Triclinic Sr3Au2Sn3Pb from first principles

Sr3Au2Sn3Pb was built from Sr3Au2Sn4 (C2/m) by replacing 25% of the Sn by Pb in an ordered pattern, then rearranging the Pb and Sn atoms into a pattern of space group P1.

How was it computed?
The geometry is from PBEsol (420 eV cutoff). Single-point runs followed with the hybrid HSE06.

Computing times, on virtual CPUs of a shared AMD EPYC server
Method | k-points | One run
PBEsol | 6×4×4 | 6.5 min on 2 CPUs
r2SCAN | 6×4×4 | 2.3 min on 4 CPUs
HSE06 | 6×4×4 | 3.9 min on 16 CPUs
HSEsol | 6×4×4 | 3.2 min on 16 CPUs
One run is the wall time to compute the 18-atom cell from scratch, at fixed geometry with those k-points, plus any analysis of its bands, orbitals and charges, which differs between methods.

HSE06 tends to make a metal's bands too wide and its moments too large, so a GGA is often nearer to measurement. The density of states is a broadened average over interpolated bands, and can be 20% or more from the value at the Fermi level itself. The k-mesh alone can make changes of about 3% in the density of states, so its trend here is hardly resolved. A review of the runs doubts the density of states, formation energy and volume per atom from r2SCAN, as this method may have relaxed the cell to another structure than the given one.

Where are the atoms?
Triclinic, P1 (No. 1), with a = 6.261 Å, b = 9.317 Å, c = 9.939 Å, α = 66.5°, β = 77.8°, γ = 74.7°
Sr (0.014, 0.986, 0.024), (0.496, 0.506, 0.010), (0.388, 0.028, 0.312), (0.896, 0.525, 0.310), (0.605, 0.972, 0.689), (0.100, 0.472, 0.689)
Sn (0.939, 0.837, 0.428), (0.438, 0.339, 0.419), (0.560, 0.665, 0.571), (0.976, 0.678, 0.941), (0.027, 0.325, 0.059), (0.542, 0.825, 0.061)
Pb (0.062, 0.158, 0.585), (0.496, 0.185, 0.940)
Au (0.163, 0.825, 0.661), (0.647, 0.345, 0.643), (0.823, 0.163, 0.329), (0.328, 2/3, 0.331)

What does the calculation predict?
Property | Method and value
Formation energy (eV/atom) | PBEsol gives −0.637
Volume per atom (Å³) | PBEsol gives 28.29
Density of states within 0.4 eV of E_F (states/eV per atom) | PBEsol gives 0.41, HSE06 gives 0.32

It has no band gap in PBEsol. It has none in HSE06 or HSEsol either.

What is known of its stability?
At 0 K, the machine-learned potential PET-OMAD-S finds no imaginary vibration in a supercell of 36 atoms. In PBEsol another ordering, of space group P1, lies 4 meV/atom lower.